Relaxed structures: MoF3

In MoF3, one Mo atom in 8 was replaced by Mn or W. All runs used one cell of 32 atoms, in which the atoms and the lattice relaxed.

MoF3 (R-3c), spin-polarized, relaxed in PBEsol (GPAW):
{"group": "R-3c", "cell": {"a": 5.341, "c": 14.259}, "sites": [["F", "18e", 0, 0.3911, 0.75], ["Mo", "6b", 0, 0, 0]]}

Mn substituting for Mo in MoF3 (R-3c), 1 in 8, spin-polarized, relaxed in PBEsol (GPAW):
{"group": "R-3", "cell": {"a": 10.712, "c": 14.232}, "sites": [["F", "18f", 0.0002, 0.699, 0.2505], ["F", "18f", 0.002, 0.1994, 0.2491], ["F", "18f", 0.031, 0.1668, 0.9168], ["F", "18f", 0.0314, 0.8596, 0.4139], ["Mn", "3b", 0, 0, 0.5], ["Mo", "3a", 0, 0, 0], ["Mo", "9d", 0, 0.5, 0.5], ["Mo", "9e", 0, 0.5, 0]]}

W substituting for Mo in MoF3 (R-3c), 1 in 8, spin-polarized, relaxed in PBEsol (GPAW):
{"group": "R-3", "cell": {"a": 10.663, "c": 14.33}, "sites": [["F", "18f", 0.0001, 0.8046, 0.7501], ["F", "18f", 0.001, 0.6956, 0.2491], ["F", "18f", 0.0285, 0.8635, 0.4158], ["F", "18f", 0.0295, 0.167, 0.917], ["Mo", "3a", 0, 0, 0], ["Mo", "9d", 0, 0.5, 0.5], ["Mo", "9e", 0, 0.5, 0], ["W", "3b", 0, 0, 0.5]]}
